Crystal record: Cs2KOI (P4/mmm)

This crystal was derived from Rb3OI (Pm-3m) by replacing Rb by K, then replacing 66.7% of the K by Cs in an ordered pattern.

Method
We optimised the atoms and lattice with plane-wave HSE06 in our DFT code, keeping the symmetry. For comparison we relaxed it with r2SCAN (our DFT code) and the machine-learned potential MACE-MPA-0.

Computing times, on virtual CPUs of a shared AMD EPYC server
Method | k-points | One run
HSE06 (our DFT code) | 5×5×5 | 31 s on 2 CPUs
HSE06 (VASP) | 3×3×3 | not given
r2SCAN (our DFT code) | 5×5×5 | 29 s on 1 CPU
r2SCAN+D4 (our DFT code) | 5×5×5 | 15 s on 1 CPU
TM (VASP) | 5×5×5 | not given
sX-LDA (VASP) | 3×3×3 | not given
MACE-MPA-0 | n/a | under 1 s on 1 CPU
One run is the wall time to compute the 5-atom cell from scratch, at fixed geometry with those k-points, plus any analysis of its bands, orbitals and charges, which differs between methods. Semilocal runs correct the energies, forces and stresses of HSE06 (VASP) and sX-LDA (VASP) for a coarse k-mesh, and a single run's time leaves them out.

Spin-orbit coupling is left out of the properties listed below, though the crystal holds I. The formation energy's elemental references include the I2 molecule.

Properties
Band gap (eV): HSE06 gives 1.58, r2SCAN gives 0.84
Formation energy (eV/atom): HSE06 gives −1.251, r2SCAN gives −1.426, MACE-MPA-0 gives −1.300
Volume per atom (Å³): HSE06 gives 37.66, r2SCAN gives 37.30, MACE-MPA-0 gives 38.69
Bulk modulus (GPa): MACE-MPA-0 gives 19

In HSE06 the gap is direct; the valence edge is mainly O p; the conduction edge is mainly I s, Cs s and K s. Local-orbital LDA in the program SIESTA disagrees on the volume per atom, giving 33.42 Å³. TM typically makes a semiconductor's gap 1.0 eV too narrow. TM in the program VASP disagrees on the band gap, giving 0.30 eV.

Stability
At 0 K, PBEsol in the program VASP finds no imaginary vibration at the zone centre, though local-orbital LDA in the program SIESTA finds a vibration that is very soft or unstable.

Structure
{"space_group": "P4/mmm (No. 123)", "abc_angstrom": [5.944, 5.944, 5.33], "angles": [90, 90, 90], "sites": [["O", "1d", 0.5, 0.5, 0.5], ["Cs", "2e", 0, 0.5, 0.5], ["K", "1c", 0.5, 0.5, 0], ["I", "1a", 0, 0, 0]]}